Computed properties of Fe3AlGe2 (P4/mmm)

This crystal was derived from Fe3AlSi2 (P4/mmm) by replacing Si by Ge.

The geometry is from r2SCAN (VASP, 500 eV cutoff) under symmetry constraints. Single-point runs followed with the hybrid HSE06 (VASP) and RPA@r2SCAN (VASP). Values from PBEsol (GPAW) follow a separate relaxation.

Computing times, on virtual CPUs of a shared AMD EPYC server
Method | k-points | One run
r2SCAN (VASP) | 13×13×4 | not given
r2SCAN (GPAW) | 13×13×4 | 97 s on 4 CPUs
PBEsol (GPAW) | 13×13×4 | 85 s on 2 CPUs
TASK (VASP) | 13×13×4 | not given
MS2 (GPAW) | 13×13×4 | 3.2 min on 2 CPUs
HSE12 (VASP) | 12×12×4 | not given
HSE06 (VASP) | 12×12×4 | not given
RPA@r2SCAN (VASP) | n/a | not given
One run is the wall time to compute the 6-atom cell from scratch, at fixed geometry with those k-points, plus any analysis of its bands, orbitals and charges, which differs between methods. HSE12 (VASP) takes its exact exchange from every second k-point along each axis. HSE06 (VASP) takes its exact exchange from every second k-point along each axis. The RPA's time for a cell covers about twenty starts of its program, on the primitive cell and several k-meshes, which count as one run.

The properties listed below are for a state with no moment on Fe. The RPA's numerical error is about 5 meV per atom in a crystal with a clear gap and 15 in one without, or at times three times that, so it doesn't resolve smaller differences. Its formation energies count from magnetic elements whose own energies can be 0.1 to 0.2 eV per atom off. HSE06 tends to make a metal's bands too wide and its moments too large, so a GGA is often nearer to measurement. The density of states is a broadened average over interpolated bands, and can be 20% or more from the value at the Fermi level itself.

Tetragonal, P4/mmm (No. 123), with a = 2.849 Å, c = 8.499 Å
Al 1d (1/2, 1/2, 1/2)
Ge 2h (1/2, 1/2, 0.172)
Fe 1a (0, 0, 0), 2g (0, 0, 0.327)

Property | Method and value
Formation energy (eV/atom) | r2SCAN gives 0.100, PBEsol gives −0.223, RPA@r2SCAN gives −0.061
Volume per atom (Å³) | r2SCAN gives 11.50, PBEsol gives 11.61
Density of states within 0.4 eV of E_F (states/eV per atom) | r2SCAN gives 0.67, HSE06 gives 0.23, PBEsol gives 0.82

It has no band gap in r2SCAN, and the states at the Fermi level are mainly Fe d. It has none in HSE12 or HSE06 either.

At 0 K, the machine-learned potential PET-OMat-S finds no imaginary vibration in a supercell of 24 atoms. In r2SCAN it is unstable against its elements.